Orthorhombic LuScInN3 from first principles

This crystal was derived from YScInN3 (Imm2; itself made from ScN by substitution) by replacing Y by Lu.

We optimised the atoms and lattice with plane-wave PBEsol in VASP, keeping the symmetry. We then ran r2SCAN (VASP) and LDA (GPAW) on the result. For comparison we relaxed it with the machine-learned potential PET-MAD-S 1.6+D3(BJ).

Computing times, on virtual CPUs of a shared server
Method | k-points | One run
PBEsol (VASP) | 8×8×8 | not given
LDA (GPAW) | 8×8×8 | 14 min on 2 CPUs
r2SCAN (VASP) | 8×8×8 | not given
PET-MAD-S 1.6+D3(BJ) | n/a | under 1 s on 1 CPU
One run is the wall time to compute the 6-atom cell from scratch, at fixed geometry with those k-points, plus any analysis of its bands, orbitals and charges, which differs between methods.

Orthorhombic, Imm2 (No. 44), with a = 3.274 Å, b = 4.625 Å, c = 9.718 Å
N 2b (1/2, 0, 0.497), 2b (0, 1/2, 0.344), 2b (1/2, 0, 0.162)
Sc 2a (0, 0, 0.000)
Lu 2a (0, 0, 0.332)
In 2a (0, 0, 0.665)

Lu has 6 N at 2.29 to 2.33 Å; Sc has 6 N at 2.23 to 2.31 Å; In has 6 N at 2.31 to 2.39 Å.

Band gap (eV): PBEsol gives 1.19, r2SCAN gives 1.71, LDA gives 1.02
Formation energy (eV/atom): PBEsol gives −1.312, PET-MAD-S 1.6+D3(BJ) gives −1.499
Volume per atom (Å³): PBEsol gives 12.26, PET-MAD-S 1.6+D3(BJ) gives 12.25
Bulk modulus (GPa): PET-MAD-S 1.6+D3(BJ) gives 184
Harmonic-mean electron mass (m_e): PBEsol gives 0.382

In PBEsol the gap is indirect; the valence edge is mainly N p; the conduction edge is mainly Sc d and Lu d. In GPAW, PBEsol gives a band gap of 1.05 eV.

At 0 K, PET-MAD-S 1.6+D3(BJ) finds no imaginary vibration in a supercell of 48 atoms.